Monoclinic Hf2Zr2S5Te3 from first principles

The starting structure is that of HfS2 (P-3m1), with 1/2 of the Hf replaced by Zr and 3/8 of the S replaced by Te in one ordered arrangement.

The geometry is from r2SCAN+D3(BJ) (our DFT code, 500 eV cutoff) under symmetry constraints. Single-point runs followed with LDA (VASP). Values from rVV10 (our DFT code) follow a separate relaxation.

Computing times, on virtual CPUs of a shared AMD EPYC server
Method | k-points | One run
r2SCAN+D3(BJ) (our DFT code) | 5×8×3 | 2.6 min on 2 CPUs
r2SCAN+D3(BJ) (VASP) | 5×8×3 | not given
rVV10 (our DFT code) | 5×8×3 | 76 s on 2 CPUs
LDA (VASP) | 5×8×3 | not given
SCAN+rVV10 (VASP) | 5×8×3 | not given
r2SCAN+D3(BJ)-ATM (our DFT code) | 5×8×3 | 2.3 min on 1 CPU
HSE06+D3(BJ) (our DFT code) | 5×8×3 | 2.1 min on 8 CPUs
One run is the wall time to compute the 12-atom cell from scratch, at fixed geometry with those k-points, plus any analysis of its bands, orbitals and charges, which differs between methods.

The formation energy's elemental references include the S8 molecule. The density of states is a broadened average over interpolated bands, and can be 20% or more from the value at the Fermi level itself.

The crystal is monoclinic (Pm). Its primitive cell in extended XYZ format, in Å:
12
Lattice="6.4812 0 0.2335 0 3.7182 0 0.4931 0 13.0286" pbc="T T T"
S 1.897 1.859 11.891
S 5.495 0 11.126
S 1.73 0 8.702
S 5.367 0 4.635
S 1.459 0 2.054
Zr 0.528 0 12.972
Zr 0.338 0 6.533
Te 4.941 1.859 7.928
Te 2.176 1.859 5.305
Te 4.637 1.859 1.398
Hf 0.411 1.859 9.847
Hf 0.152 1.859 3.229

At 0 K, rVV10 finds a vibration that is very soft or unstable.

Method | Formation energy (eV/atom) | Volume per atom (Å³) | Density of states within 0.4 eV of E_F (states/eV per atom)
r2SCAN+D3(BJ) | −1.546 | 26.13 | 0.15
rVV10 | −1.349 | 26.52 | 0.19
LDA | n/a | n/a | 0.19

It has no band gap in r2SCAN+D3(BJ), and the states at the Fermi level are mainly Zr d, Te p and Hf d. It has none in HSE06+D3(BJ) either.